Relaxed structures: WTaSeTe3

In WTaSeTe3, a fraction x of the Se atoms was replaced by S. Every composition used one cell of 12 atoms with 2 of these sites, and the atoms and the lattice relaxed.

WTaSeTe3 (Pm), relaxed in PBEsol (GPAW):
{"group": "Pm", "cell": {"a": 6.301, "b": 3.426, "c": 13.336, "beta": 90.58}, "sites": [["Se", "1a", 0.0875, 0, 0.4034], ["Se", "1b", 0.9378, 0.5, 0.5988], ["Ta", "1a", 0.707, 0, 0.4974], ["Ta", "1b", 0.8133, 0.5, 0.9919], ["Te", "1a", 0.4259, 0, 0.6546], ["Te", "1a", 0.5589, 0, 0.1074], ["Te", "1a", 0.9209, 0, 0.8384], ["Te", "1b", 0.0759, 0.5, 0.1584], ["Te", "1b", 0.4152, 0.5, 0.8923], ["Te", "1b", 0.5753, 0.5, 0.3456], ["W", "1a", 0.1711, 0, 0.0068], ["W", "1b", 0.3111, 0.5, 0.505]]}
